Relaxed structures: AuInS2

In AuInS2, every S atom was replaced by O, Se or Te. Each began in the structure of AuInS2, and the atoms and the lattice relaxed within its symmetry.

AuInS2 (P3m1), unstable to distortion according to a learned potential, relaxed in PBEsol (VASP):
{"group": "P3m1", "cell": {"a": 4.105, "c": 6.643}, "sites": [["Au", "1c", "2/3", "1/3", 0.9449], ["In", "1a", 0, 0, 0.5291], ["S", "1a", 0, 0, 0.9013], ["S", "1c", "2/3", "1/3", 0.3787]]}

AuInSe2 (P3m1), unstable to distortion according to a learned potential, relaxed in PBEsol (VASP):
{"group": "P3m1", "cell": {"a": 4.296, "c": 6.887}, "sites": [["Au", "1c", "2/3", "1/3", 0.9511], ["In", "1a", 0, 0, 0.5278], ["Se", "1a", 0, 0, 0.905], ["Se", "1c", "2/3", "1/3", 0.3701]]}

AuInSe2 (P3m1), held on the lattice of AuInS2, relaxed in PBEsol (VASP):
{"group": "P3m1", "cell": {"a": 4.105, "c": 6.643}, "sites": [["Au", "1c", "2/3", "1/3", 0.9648], ["In", "1a", 0, 0, 0.5257], ["Se", "1a", 0, 0, 0.9034], ["Se", "1c", "2/3", "1/3", 0.3602]]}
